Computed properties of In4TeS (Cm)

In4TeS was modelled from In2Te (C2/m) by making a 1 + 1 superlattice of Te and S (001) planes.

The geometry is from PBEsol (VASP, 450 eV cutoff) under symmetry constraints. Single-point runs followed with the hybrid HSE06 (VASP). Values from the machine-learned potential PET-MAD-S 1.6 and r2SCAN (VASP) follow a separate relaxation.

Computing times, on virtual CPUs of a shared Intel Xeon server
Method | k-points | One run
PBEsol (VASP) | 9×6×9 | 4.7 min on 1 CPU
r2SCAN (VASP) | 9×6×9 | 3.1 min on 4 CPUs
MS-PBEl (VASP) | 9×6×9 | 7.3 min on 2 CPUs
HSE06 (VASP) | 8×6×8 | 29 min on 16 CPUs
PET-MAD-S 1.6 | n/a | under 1 s on 1 CPU
One run is the wall time to compute the 6-atom cell from scratch, at fixed geometry with those k-points, plus any analysis of its bands, orbitals and charges, which differs between methods. HSE06 (VASP) takes its exact exchange from every second k-point along each axis.

A machine-learned potential finds that this structure, once disturbed, distorts and gains at least 9 meV per atom. The formation energy's elemental references include the S8 molecule. HSE06 tends to make a metal's bands too wide and its moments too large, so a GGA is often nearer to measurement. The density of states is a broadened average over interpolated bands, and can be 20% or more from the value at the Fermi level itself.

The crystal is monoclinic (Cm). Its primitive cell in extended XYZ format, in Å:
6
Lattice="-1.3064 3.8905 0 0.1429 0.048 6.2766 6.6597 0.0716 0.0534" pbc="T T T"
In 0.295 0.099 1.513
In 5.398 3.977 4.565
In 1.334 2.613 5.221
In 3.989 1.339 1.53
S 1.502 2.669 1.544
Te 3.971 1.333 4.618

Formation energy (eV/atom): PBEsol gives −0.213, PET-MAD-S 1.6 gives −0.325, r2SCAN gives −0.318
Volume per atom (Å³): PBEsol gives 27.20, PET-MAD-S 1.6 gives 28.04, r2SCAN gives 28.33
Bulk modulus (GPa): PET-MAD-S 1.6 gives 33
Density of states within 0.4 eV of E_F (states/eV per atom): PBEsol gives 0.32, HSE06 gives 0.22, r2SCAN gives 0.27

It has no band gap in PBEsol, and the states at the Fermi level are mainly In p and In s. It has none in HSE06 either.

At 0 K, PET-MAD-S 1.6 finds no imaginary vibration in a supercell of 48 atoms.